Relaxed structures: CdS

Hydrostatic pressure was applied to CdS. The atoms and the lattice relaxed at each pressure.

CdS (P63mc), relaxed in rev-vdW-DF2 (CP2K):
{"group": "P6_3mc", "cell": {"a": 4.202, "c": 6.849}, "sites": [["Cd", "2b", "1/3", "2/3", 0.0001], ["S", "2b", "1/3", "2/3", 0.624]]}

CdS (P63mc), at 1 GPa, relaxed in r2SCAN (GPAW):
{"group": "P6_3mc", "cell": {"a": 4.138, "c": 6.725}, "sites": [["Cd", "2b", "1/3", "2/3", 0.0005], ["S", "2b", "1/3", "2/3", 0.6237]]}

CdS (P63mc), at 1 GPa, relaxed in rev-vdW-DF2 (CP2K):
{"group": "P6_3mc", "cell": {"a": 4.177, "c": 6.811}, "sites": [["Cd", "2b", "1/3", "2/3", 0], ["S", "2b", "1/3", "2/3", 0.6241]]}

CdS (P63mc), at 2 GPa, relaxed in PBE (Quantum ESPRESSO):
{"group": "P6_3mc", "cell": {"a": 4.148, "c": 6.753}, "sites": [["Cd", "2b", "1/3", "2/3", 0.0003], ["S", "2b", "1/3", "2/3", 0.6239]]}

CdS (P63mc), at 2 GPa, relaxed in r2SCAN (GPAW):
{"group": "P6_3mc", "cell": {"a": 4.117, "c": 6.693}, "sites": [["Cd", "2b", "1/3", "2/3", 0.0004], ["S", "2b", "1/3", "2/3", 0.6237]]}

CdS (P63mc), at 2 GPa, relaxed in rev-vdW-DF2 (CP2K):
{"group": "P6_3mc", "cell": {"a": 4.153, "c": 6.776}, "sites": [["Cd", "2b", "1/3", "2/3", 0.9999], ["S", "2b", "1/3", "2/3", 0.6242]]}

CdS (P63mc), at 3 GPa, relaxed in r2SCAN (GPAW):
{"group": "P6_3mc", "cell": {"a": 4.098, "c": 6.663}, "sites": [["Cd", "2b", "1/3", "2/3", 0.0004], ["S", "2b", "1/3", "2/3", 0.6237]]}

CdS (P63mc), at 3 GPa, relaxed in rev-vdW-DF2 (CP2K):
{"group": "P6_3mc", "cell": {"a": 4.131, "c": 6.745}, "sites": [["Cd", "2b", "1/3", "2/3", 0.9998], ["S", "2b", "1/3", "2/3", 0.6243]]}

CdS (P63mc), at 4 GPa, relaxed in PBE (Quantum ESPRESSO):
{"group": "P6_3mc", "cell": {"a": 4.106, "c": 6.688}, "sites": [["Cd", "2b", "1/3", "2/3", 0.0002], ["S", "2b", "1/3", "2/3", 0.624]]}

CdS (P63mc), at 4 GPa, relaxed in r2SCAN (GPAW):
{"group": "P6_3mc", "cell": {"a": 4.079, "c": 6.635}, "sites": [["Cd", "2b", "1/3", "2/3", 0.0003], ["S", "2b", "1/3", "2/3", 0.6238]]}

CdS (P63mc), at 4 GPa, relaxed in rev-vdW-DF2 (CP2K):
{"group": "P6_3mc", "cell": {"a": 4.11, "c": 6.716}, "sites": [["Cd", "2b", "1/3", "2/3", 0.9997], ["S", "2b", "1/3", "2/3", 0.6244]]}
